Crystal record: AgCNSe (Pnnm)

AgCNSe was built from AgCNS (Pnnm) by replacing S by Se.

Method
HSE06: hybrid DFT (VASP), gave the structure
G0W0@HSE06: many-body GW (VASP), at the HSE06 geometry
r2SCAN: meta-GGA DFT (VASP), relaxed for itself

Computing times, on virtual CPUs of a shared Intel Xeon server
Method | k-points | One run
HSE06 (VASP) | 2×1×3 | 6.4 min on 4 CPUs
r2SCAN (VASP) | 4×3×7 | 5.5 min on 4 CPUs
mTASK (VASP) | 4×3×7 | 8 min on 2 CPUs
G0W0@HSE06 (VASP) | 1×1×2 | 14 min on 16 CPUs
evGW0@r2SCAN (VASP) | 1×1×2 | 14 min on 8 CPUs
One run is the wall time to compute the 16-atom cell from scratch, at fixed geometry with those k-points, plus any analysis of its bands, orbitals and charges, which differs between methods. Semilocal runs correct the energies, forces and stresses of HSE06 (VASP) for a coarse k-mesh, and a single run's time leaves them out.

The G0W0@HSE06 gap is rough, as its basis and k-mesh aren't fully converged. The formation energy's elemental references include diamond-cubic C. The HSE06 k-mesh is coarse, which can put its gap about 0.1 eV off.

Properties
Property | Method and value
Band gap (eV) | HSE06 gives 3.01, G0W0@HSE06 gives 3.72, r2SCAN gives 2.32
Formation energy (eV/atom) | HSE06 gives 0.250, r2SCAN gives 0.268
Volume per atom (Å³) | HSE06 gives 24.15, r2SCAN gives 22.31
Harmonic-mean electron mass (m_e) | r2SCAN gives 0.516

In HSE06 the gap is direct; the valence edge is mainly Se p and Ag d; the conduction edge is mainly Ag s and Se s. The self-consistent evGW0@r2SCAN in the program VASP gives a band gap of 3.47 eV.

Stability
At 0 K, PBEsol in the program VASP finds no imaginary vibration at the zone centre, though r2SCAN finds it unstable, with imaginary vibration at the zone centre (down to 66i cm⁻¹). In HSE06 it is unstable against its elements.

Structure
data_AgCNSe
_symmetry_space_group_name_H-M 'Pnnm'
_symmetry_Int_Tables_number 58
_cell_length_a 7.47
_cell_length_b 11.603
_cell_length_c 4.458
_cell_angle_alpha 90
_cell_angle_beta 90
_cell_angle_gamma 90
loop_
_atom_site_label
_atom_site_fract_x
_atom_site_fract_y
_atom_site_fract_z
C1 0.6663 0.118 0
N1 0.7388 0.0295 0
Se1 0.5521 0.256 0
Ag1 0.2096 0.1593 0